Relaxed structures: ZrPdSi

In ZrPdSi, every Zr atom was replaced by Sc, Nb or Ta. Each began in the structure of ZrPdSi, and the atoms and the lattice relaxed within its symmetry.

ZrPdSi (P-62m), relaxed in r2SCAN+rVV10:
{"group": "P-62m", "cell": {"a": 6.62, "c": 3.876}, "sites": [["Pd", "3g", 0, 0.7464, 0.5], ["Si", "1a", 0, 0, 0], ["Si", "2d", "1/3", "2/3", 0.5], ["Zr", "3f", 0, 0.4143, 0]]}

ScPdSi (P-62m), relaxed in PBEsol:
{"group": "P-62m", "cell": {"a": 6.519, "c": 3.909}, "sites": [["Pd", "3g", 0, 0.752, 0.5], ["Sc", "3f", 0, 0.4264, 0], ["Si", "1a", 0, 0, 0], ["Si", "2d", "1/3", "2/3", 0.5]]}

ScPdSi (P-62m), relaxed in r2SCAN+rVV10:
{"group": "P-62m", "cell": {"a": 6.548, "c": 3.931}, "sites": [["Pd", "3g", 0, 0.7518, 0.5], ["Sc", "3f", 0, 0.4265, 0], ["Si", "1a", 0, 0, 0], ["Si", "2d", "1/3", "2/3", 0.5]]}

TaPdSi (P-62m), relaxed in PBEsol:
{"group": "P-62m", "cell": {"a": 6.372, "c": 3.787}, "sites": [["Pd", "3g", 0, 0.7432, 0.5], ["Si", "1a", 0, 0, 0], ["Si", "2d", "1/3", "2/3", 0.5], ["Ta", "3f", 0, 0.4129, 0]]}

TaPdSi (P-62m), relaxed in r2SCAN+rVV10:
{"group": "P-62m", "cell": {"a": 6.382, "c": 3.792}, "sites": [["Pd", "3g", 0, 0.7429, 0.5], ["Si", "1a", 0, 0, 0], ["Si", "2d", "1/3", "2/3", 0.5], ["Ta", "3f", 0, 0.4124, 0]]}

TaPdSi (P-62m), held on the lattice of ZrPdSi, relaxed in r2SCAN:
{"group": "P-62m", "cell": {"a": 6.64, "c": 3.884}, "sites": [["Pd", "3g", 0, 0.7381, 0.5], ["Si", "1a", 0, 0, 0], ["Si", "2d", "1/3", "2/3", 0.5], ["Ta", "3f", 0, 0.4087, 0]]}

TaPdSi (P-62m), held on the lattice of ZrPdSi, relaxed in PBEsol:
{"group": "P-62m", "cell": {"a": 6.594, "c": 3.853}, "sites": [["Pd", "3g", 0, 0.74, 0.5], ["Si", "1a", 0, 0, 0], ["Si", "2d", "1/3", "2/3", 0.5], ["Ta", "3f", 0, 0.4104, 0]]}

TaPdSi (P-62m), held on the lattice of ZrPdSi, relaxed in r2SCAN+rVV10:
{"group": "P-62m", "cell": {"a": 6.619, "c": 3.876}, "sites": [["Pd", "3g", 0, 0.7389, 0.5], ["Si", "1a", 0, 0, 0], ["Si", "2d", "1/3", "2/3", 0.5], ["Ta", "3f", 0, 0.4094, 0]]}
